Relaxed structures: Sc3TlB

In Sc3TlB, one B atom in 7 was replaced by C or Se. All runs used one cell of 35 atoms, in which the atoms and the lattice relaxed.

Sc3TlB (R-3m), relaxed in r2SCAN:
{"group": "R-3m", "cell": {"a": 6.613, "c": 8.088}, "sites": [["B", "3b", 0, 0, 0.5], ["Sc", "9e", 0, 0.5, 0], ["Tl", "3a", 0, 0, 0]]}

Sc3TlB (R-3m), relaxed in PBEsol:
{"group": "R-3m", "cell": {"a": 6.554, "c": 8.015}, "sites": [["B", "3b", 0, 0, 0.5], ["Sc", "9e", 0, 0.5, 0], ["Tl", "3a", 0, 0, 0]]}

Sc3TlB (R-3m), relaxed in r2SCAN+D3(BJ):
{"group": "R-3m", "cell": {"a": 6.575, "c": 8.043}, "sites": [["B", "3b", 0, 0, 0.5], ["Sc", "9e", 0, 0.5, 0], ["Tl", "3a", 0, 0, 0]]}

C substituting for B in Sc3TlB (R-3m), 1 in 7, relaxed in r2SCAN:
{"group": "R-3", "cell": {"a": 17.416, "c": 8.053}, "sites": [["B", "18f", 0.0474, 0.2372, 0.168], ["C", "3b", 0, 0, 0.5], ["Sc", "9e", 0, 0.5, 0], ["Sc", "18f", 0.0233, 0.1168, 0.3364], ["Sc", "18f", 0.0237, 0.6189, 0.3328], ["Sc", "18f", 0.0714, 0.8574, 0.0001], ["Tl", "3a", 0, 0, 0], ["Tl", "18f", 0.0475, 0.2373, 0.6664]]}

C substituting for B in Sc3TlB (R-3m), 1 in 7, relaxed in PBEsol:
{"group": "R-3", "cell": {"a": 17.263, "c": 7.982}, "sites": [["B", "18f", 0.0474, 0.2372, 0.1682], ["C", "3b", 0, 0, 0.5], ["Sc", "9e", 0, 0.5, 0], ["Sc", "18f", 0.0233, 0.1167, 0.3366], ["Sc", "18f", 0.0236, 0.6188, 0.3327], ["Sc", "18f", 0.0714, 0.8573, 0.0001], ["Tl", "3a", 0, 0, 0], ["Tl", "18f", 0.0475, 0.2373, 0.6664]]}

C substituting for B in Sc3TlB (R-3m), 1 in 7, relaxed in r2SCAN+D3(BJ):
{"group": "R-3", "cell": {"a": 17.319, "c": 8.009}, "sites": [["B", "18f", 0.0474, 0.2372, 0.168], ["C", "3b", 0, 0, 0.5], ["Sc", "9e", 0, 0.5, 0], ["Sc", "18f", 0.0234, 0.1169, 0.3364], ["Sc", "18f", 0.0237, 0.6189, 0.3328], ["Sc", "18f", 0.0714, 0.8574, 0.0001], ["Tl", "3a", 0, 0, 0], ["Tl", "18f", 0.0475, 0.2373, 0.6664]]}

Se substituting for B in Sc3TlB (R-3m), 1 in 7, relaxed in r2SCAN:
{"group": "R-3", "cell": {"a": 17.639, "c": 8.164}, "sites": [["B", "18f", 0.0488, 0.241, 0.1614], ["Sc", "9e", 0, 0.5, 0], ["Sc", "18f", 0.0244, 0.6206, 0.3382], ["Sc", "18f", 0.0259, 0.1284, 0.3192], ["Sc", "18f", 0.072, 0.8554, 0], ["Se", "3b", 0, 0, 0.5], ["Tl", "3a", 0, 0, 0], ["Tl", "18f", 0.0474, 0.2366, 0.6657]]}

Se substituting for B in Sc3TlB (R-3m), 1 in 7, relaxed in PBEsol:
{"group": "R-3", "cell": {"a": 17.48, "c": 8.091}, "sites": [["B", "18f", 0.0489, 0.2412, 0.161], ["Sc", "9e", 0, 0.5, 0], ["Sc", "18f", 0.0245, 0.6206, 0.3381], ["Sc", "18f", 0.0259, 0.1281, 0.3196], ["Sc", "18f", 0.0718, 0.8555, 0.0001], ["Se", "3b", 0, 0, 0.5], ["Tl", "3a", 0, 0, 0], ["Tl", "18f", 0.0474, 0.2364, 0.6655]]}

Se substituting for B in Sc3TlB (R-3m), 1 in 7, relaxed in r2SCAN+D3(BJ):
{"group": "R-3", "cell": {"a": 17.538, "c": 8.117}, "sites": [["B", "18f", 0.0488, 0.241, 0.1614], ["Sc", "9e", 0, 0.5, 0], ["Sc", "18f", 0.0244, 0.6206, 0.3381], ["Sc", "18f", 0.0259, 0.1282, 0.3193], ["Sc", "18f", 0.0719, 0.8554, 0], ["Se", "3b", 0, 0, 0.5], ["Tl", "3a", 0, 0, 0], ["Tl", "18f", 0.0474, 0.2366, 0.6656]]}
